Relaxed structures: CaMgSi

One point defect at a time was put into CaMgSi: Mg vacancy; Mg-on-Si antisite. The perfect cell has 24 atoms. Its lattice was held, and the atoms relaxed.

A neutral Mg vacancy in CaMgSi (Pnma), 24-atom cell, relaxed in PBEsol (VASP):
23
Lattice="-7.3921 4.4007 0 7.3921 4.4007 0 0 -4.4007 -8.2362" pbc="T T T"
Mg -4.756 -1.1 -7.683
Mg 2.517 -1.1 -7.707
Si -2.095 3.301 -7.425
Si -1.965 -1.1 -7.301
Ca 0.05 -3.462 -6.61
Ca 0.05 1.262 -6.61
Ca 3.868 1.032 -5.625
Ca -3.524 1.168 -5.625
Si 1.664 -1.1 -5.05
Si 1.843 3.301 -5.024
Mg -1.101 -1.1 -4.649
Mg 1.102 1.122 -3.581
Mg 1.102 5.479 -3.581
Si -1.661 1.121 -3.198
Si -1.661 5.48 -3.198
Ca -3.804 3.301 -2.651
Ca 3.61 3.301 -2.56
Ca -0.143 3.301 -1.605
Ca -0.141 7.701 -1.514
Si 1.971 1.08 -0.924
Si 1.971 5.521 -0.924
Mg -2.609 5.484 -0.571
Mg 4.783 5.517 -0.571
